Relaxed structures: Li2SrNb2O7

A uniaxial stress strained Li2SrNb2O7 along [010]. Positive strain is tensile. The atoms and the rest of the lattice relaxed, so that the only stress is the imposed one.

Li2SrNb2O7 (Cmcm), -0.5% uniaxial strain along [010], relaxed in PBEsol (VASP):
{"group": "Cmcm", "cell": {"a": 17.992, "b": 5.557, "c": 5.58}, "sites": [["Li", "8e", 0.238, 0.5, 0], ["Nb", "8g", 0.1155, 0.2458, 0.75], ["O", "4c", 0, 0.2959, 0.75], ["O", "8e", 0.0945, 0, 0], ["O", "8e", 0.1163, 0.5, 0], ["O", "8g", 0.2185, 0.2171, 0.75], ["Sr", "4c", 0, 0.2546, 0.25]]}

Li2SrNb2O7 (Cmcm), -1% uniaxial strain along [010], relaxed in PBEsol (VASP):
{"group": "Cmcm", "cell": {"a": 18.023, "b": 5.529, "c": 5.591}, "sites": [["Li", "8e", 0.2379, 0.5, 0], ["Nb", "8g", 0.1155, 0.2457, 0.75], ["O", "4c", 0, 0.2956, 0.75], ["O", "8e", 0.0944, 0, 0], ["O", "8e", 0.1163, 0.5, 0], ["O", "8g", 0.2183, 0.2166, 0.75], ["Sr", "4c", 0, 0.254, 0.25]]}

Li2SrNb2O7 (Cmcm), -1.5% uniaxial strain along [010], relaxed in PBEsol (VASP):
{"group": "Cmcm", "cell": {"a": 18.055, "b": 5.501, "c": 5.602}, "sites": [["Li", "8e", 0.2378, 0.5, 0], ["Nb", "8g", 0.1155, 0.2457, 0.75], ["O", "4c", 0, 0.2952, 0.75], ["O", "8e", 0.0943, 0, 0], ["O", "8e", 0.1163, 0.5, 0], ["O", "8g", 0.2182, 0.216, 0.75], ["Sr", "4c", 0, 0.2533, 0.25]]}

Li2SrNb2O7 (Cmcm), -1.5% uniaxial strain along [010], other dimensions held, relaxed in PBEsol (VASP):
{"group": "Cmcm", "cell": {"a": 17.959, "b": 5.501, "c": 5.57}, "sites": [["Li", "8e", 0.2378, 0.5, 0], ["Nb", "8g", 0.1159, 0.2455, 0.75], ["O", "4c", 0, 0.2958, 0.75], ["O", "8e", 0.0944, 0, 0], ["O", "8e", 0.1167, 0.5, 0], ["O", "8g", 0.2191, 0.2165, 0.75], ["Sr", "4c", 0, 0.2539, 0.25]]}
